Relaxed structures: Na2O

Hydrostatic pressure was applied to Na2O. The atoms and the lattice relaxed at each pressure.

Na2O (Fm-3m), relaxed in PBE+D3(BJ) (GPAW):
{"group": "Fm-3m", "cell": {"a": 5.489}, "sites": [["Na", "8c", 0.25, 0.25, 0.25], ["O", "4a", 0, 0, 0]]}

Na2O (Fm-3m), relaxed in PBE+D3 (CP2K):
{"group": "Fm-3m", "cell": {"a": 5.509}, "sites": [["Na", "8c", 0.25, 0.25, 0.25], ["O", "4a", 0, 0, 0]]}

Na2O (Fm-3m), at 5 GPa, relaxed in PBEsol (Quantum ESPRESSO):
{"group": "Fm-3m", "cell": {"a": 5.385}, "sites": [["Na", "8c", 0.25, 0.25, 0.25], ["O", "4a", 0, 0, 0]]}

Na2O (Fm-3m), at 5 GPa, relaxed in PBE+D3(BJ) (GPAW):
{"group": "Fm-3m", "cell": {"a": 5.345}, "sites": [["Na", "8c", 0.25, 0.25, 0.25], ["O", "4a", 0, 0, 0]]}

Na2O (Fm-3m), at 5 GPa, relaxed in PBE+D3 (CP2K):
{"group": "Fm-3m", "cell": {"a": 5.355}, "sites": [["Na", "8c", 0.25, 0.25, 0.25], ["O", "4a", 0, 0, 0]]}

Na2O (Fm-3m), at 10 GPa, relaxed in PBEsol (Quantum ESPRESSO):
{"group": "Fm-3m", "cell": {"a": 5.273}, "sites": [["Na", "8c", 0.25, 0.25, 0.25], ["O", "4a", 0, 0, 0]]}

Na2O (Fm-3m), at 10 GPa, relaxed in PBE+D3(BJ) (GPAW):
{"group": "Fm-3m", "cell": {"a": 5.24}, "sites": [["Na", "8c", 0.25, 0.25, 0.25], ["O", "4a", 0, 0, 0]]}

Na2O (Fm-3m), at 10 GPa, relaxed in PBE+D3 (CP2K):
{"group": "Fm-3m", "cell": {"a": 5.242}, "sites": [["Na", "8c", 0.25, 0.25, 0.25], ["O", "4a", 0, 0, 0]]}

Na2O (Fm-3m), at 15 GPa, relaxed in PBEsol (Quantum ESPRESSO):
{"group": "Fm-3m", "cell": {"a": 5.185}, "sites": [["Na", "8c", 0.25, 0.25, 0.25], ["O", "4a", 0, 0, 0]]}

Na2O (Fm-3m), at 15 GPa, relaxed in PBE+D3(BJ) (GPAW):
{"group": "Fm-3m", "cell": {"a": 5.156}, "sites": [["Na", "8c", 0.25, 0.25, 0.25], ["O", "4a", 0, 0, 0]]}

Na2O (Fm-3m), at 15 GPa, relaxed in PBE+D3 (CP2K):
{"group": "Fm-3m", "cell": {"a": 5.155}, "sites": [["Na", "8c", 0.25, 0.25, 0.25], ["O", "4a", 0, 0, 0]]}
